Relaxed structures: VCr2AlO6

In VCr2AlO6, one Al atom in 4 was replaced by Si, Ga or Sn. All runs used one cell of 40 atoms, in which the atoms and the lattice relaxed.

Si substituting for Al in VCr2AlO6 (R3), 1 in 4, spin-polarized, not the ground state, relaxed in PBE:
{"group": "R3", "cell": {"a": 9.967, "c": 13.549}, "sites": [["Al", "9b", 0.1666, 0.8327, 0.4828], ["Cr", "3a", 0, 0, 0.3523], ["Cr", "3a", 0, 0, 0.85], ["Cr", "9b", 0.1645, 0.3337, 0.6831], ["Cr", "9b", 0.1666, 0.3334, 0.1836], ["O", "9b", 0.011, 0.8488, 0.0894], ["O", "9b", 0.0157, 0.3416, 0.0846], ["O", "9b", 0.0184, 0.1835, 0.581], ["O", "9b", 0.0187, 0.6837, 0.5822], ["O", "9b", 0.1439, 0.0013, 0.2445], ["O", "9b", 0.159, 0.1542, 0.7522], ["O", "9b", 0.1593, 0.6754, 0.0853], ["O", "9b", 0.1643, 0.4809, 0.58], ["Si", "3a", 0, 0, 0.1532], ["V", "3a", 0, 0, 0.6506], ["V", "9b", 0.0013, 0.5012, 0.6492]]}

Ga substituting for Al in VCr2AlO6 (R3), 1 in 4, spin-polarized, not the ground state, relaxed in PBE:
{"group": "R3", "cell": {"a": 10.002, "c": 13.588}, "sites": [["Al", "9b", 0.1665, 0.3335, 0.4827], ["Cr", "3a", 0, 0, 0.3499], ["Cr", "3a", 0, 0, 0.8503], ["Cr", "9b", 0.0019, 0.5009, 0.3493], ["Cr", "9b", 0.1676, 0.8317, 0.1838], ["Ga", "3a", 0, 0, 0.1454], ["O", "9b", 0.0009, 0.1532, 0.2508], ["O", "9b", 0.0138, 0.3391, 0.0857], ["O", "9b", 0.0141, 0.8324, 0.0841], ["O", "9b", 0.0184, 0.1824, 0.5811], ["O", "9b", 0.0188, 0.684, 0.5808], ["O", "9b", 0.1588, 0.1518, 0.7519], ["O", "9b", 0.1609, 0.6738, 0.0854], ["O", "9b", 0.1648, 0.4817, 0.5819], ["V", "3a", 0, 0, 0.6509], ["V", "9b", 0.167, 0.3343, 0.9836]]}

Sn substituting for Al in VCr2AlO6 (R3), 1 in 4, spin-polarized, not the ground state, relaxed in PBE:
{"group": "R3", "cell": {"a": 10.082, "c": 13.67}, "sites": [["Al", "9b", 0.1667, 0.3354, 0.4821], ["Cr", "3a", 0, 0, 0.3553], ["Cr", "3a", 0, 0, 0.8506], ["Cr", "9b", 0.0055, 0.5014, 0.3475], ["Cr", "9b", 0.1702, 0.8274, 0.1842], ["O", "9b", 0.0065, 0.1575, 0.2525], ["O", "9b", 0.0127, 0.8236, 0.083], ["O", "9b", 0.0145, 0.3395, 0.086], ["O", "9b", 0.019, 0.1816, 0.5806], ["O", "9b", 0.0204, 0.6868, 0.5802], ["O", "9b", 0.1584, 0.151, 0.7519], ["O", "9b", 0.1614, 0.6727, 0.0858], ["O", "9b", 0.1645, 0.4813, 0.5823], ["Sn", "3a", 0, 0, 0.1457], ["V", "3a", 0, 0, 0.6514], ["V", "9b", 0.1669, 0.832, 0.9826]]}
